Relaxed structures: LiAgSe

Biaxial strain was applied to LiAgSe in the (001) plane. Positive strain is tensile. Indices refer to the conventional cell of the ordered crystal (P21). The atoms and the rest of the lattice relaxed, so that the only stress is the imposed one.

LiAgSe (P21), +0.5% biaxial strain in the (001) plane, relaxed in PBEsol (VASP):
{"group": "P2_1", "cell": {"a": 4.126, "b": 7.905, "c": 6.716, "beta": 91.44}, "sites": [["Ag", "2a", 0.3204, 0.8544, 0.2685], ["Ag", "2a", 0.3525, 0.0631, 0.8844], ["Li", "2a", 0.1822, 0.6419, 0.7794], ["Li", "2a", 0.1825, 0.4452, 0.3948], ["Se", "2a", 0.1521, 0.366, 0.0105], ["Se", "2a", 0.3245, 0.1295, 0.4914]]}

LiAgSe (P21), +1% biaxial strain in the (001) plane, relaxed in PBEsol (VASP):
{"group": "P2_1", "cell": {"a": 4.146, "b": 7.944, "c": 6.683, "beta": 91.37}, "sites": [["Ag", "2a", 0.325, 0.8555, 0.2673], ["Ag", "2a", 0.3551, 0.0632, 0.8862], ["Li", "2a", 0.1758, 0.6409, 0.7785], ["Li", "2a", 0.1797, 0.4449, 0.3947], ["Se", "2a", 0.1492, 0.3661, 0.0098], ["Se", "2a", 0.3295, 0.1294, 0.4914]]}

LiAgSe (P21), +1.5% biaxial strain in the (001) plane, relaxed in PBEsol (VASP):
{"group": "P2_1", "cell": {"a": 4.167, "b": 7.984, "c": 6.651, "beta": 91.33}, "sites": [["Ag", "2a", 0.3294, 0.8561, 0.2663], ["Ag", "2a", 0.357, 0.0632, 0.8876], ["Li", "2a", 0.1701, 0.6402, 0.778], ["Li", "2a", 0.1776, 0.4448, 0.3948], ["Se", "2a", 0.1468, 0.3663, 0.0091], ["Se", "2a", 0.3338, 0.1294, 0.4913]]}

LiAgSe (P21), +1.5% biaxial strain in the (001) plane, other dimensions held, relaxed in PBEsol (VASP):
{"group": "P2_1", "cell": {"a": 4.167, "b": 7.984, "c": 6.751, "beta": 91.5}, "sites": [["Ag", "2a", 0.3324, 0.8586, 0.2639], ["Ag", "2a", 0.3565, 0.0643, 0.8861], ["Li", "2a", 0.1692, 0.6391, 0.7772], ["Li", "2a", 0.1803, 0.4438, 0.394], ["Se", "2a", 0.1476, 0.3666, 0.0094], ["Se", "2a", 0.3312, 0.1276, 0.4931]]}
